Crystal record: K2MoOF5 (I4mm)

K2MoOF5 was modelled from Cs2MoOF5 (I4mm) by replacing Cs by K.

How was it computed?
Our DFT code relaxed the cell in HSE06, with our DFT code's soft PAW datasets, plane waves to 420 eV, Gaussian smearing of 0.02 eV. A copy was also relaxed with r2SCAN (our DFT code).

Computing times, on virtual CPUs of a shared AMD EPYC server
Method | k-points | One run
HSE06 (our DFT code) | 5×5×5 | 70 s on 4 CPUs
r2SCAN (our DFT code) | 5×5×5 | 58 s on 1 CPU
r2SCAN+D3(BJ)-ATM (our DFT code) | 5×5×5 | 31 s on 1 CPU
DD-r2SCANH (our DFT code) | 3×3×3 | 1.9 min on 1 CPU
One run is the wall time to compute the 9-atom cell from scratch, at fixed geometry with those k-points, plus any analysis of its bands, orbitals and charges, which differs between methods. One run of DD-r2SCANH (our DFT code) leaves out the run for its permittivity.

A machine-learned potential finds that this structure, once disturbed, distorts and gains at least 23 meV per atom. Bulk K2MoOF5 was computed with parallel spins. At its relaxed geometry under PBEsol, the lower of two antiparallel starts ends within 15 meV per magnetic atom, so the true order is left open.

Where are the atoms?
The crystal is tetragonal (I4mm). Its primitive cell in fractional coordinates:
a, b, c = 6.105, 6.105, 6.105 Å; α, β, γ = 120.59°, 120.59°, 88.98°
O 0.9522 0.9522 0
F 0.5274 0.5274 0
F 0.9574 0.5053 0
F 0.9574 0.9574 0.4521
F 0.5053 0.9574 0
F 0.5053 0.5053 0.5479
Mo 0.7584 0.7584 0
K 0.5154 0.0154 0.5
K 0.0154 0.5154 0.5

What does the calculation predict?
Property | Method and value
Band gap (eV) | HSE06 gives 3.32, r2SCAN gives 1.65
Formation energy (eV/atom) | HSE06 gives −2.738, r2SCAN gives −2.864
Spin moment per atom (μB) | HSE06 gives 0.11, r2SCAN gives 0.11
Volume per atom (Å³) | HSE06 gives 17.71, r2SCAN gives 16.36

In GPAW, PBEsol gives a volume per atom of 15.70 Å³ (while in our DFT code it gives 16.77 Å³). The hybrid DD-r2SCANH in our DFT code disagrees on the band gap, giving 7.00 eV. PBEsol+DMFT in the program w2dynamics has no result, as its self-consistent loop didn't settle.

What is known of its stability?
At 0 K, HSE06 finds it unstable, with imaginary vibration at the zone centre (down to 65i cm⁻¹).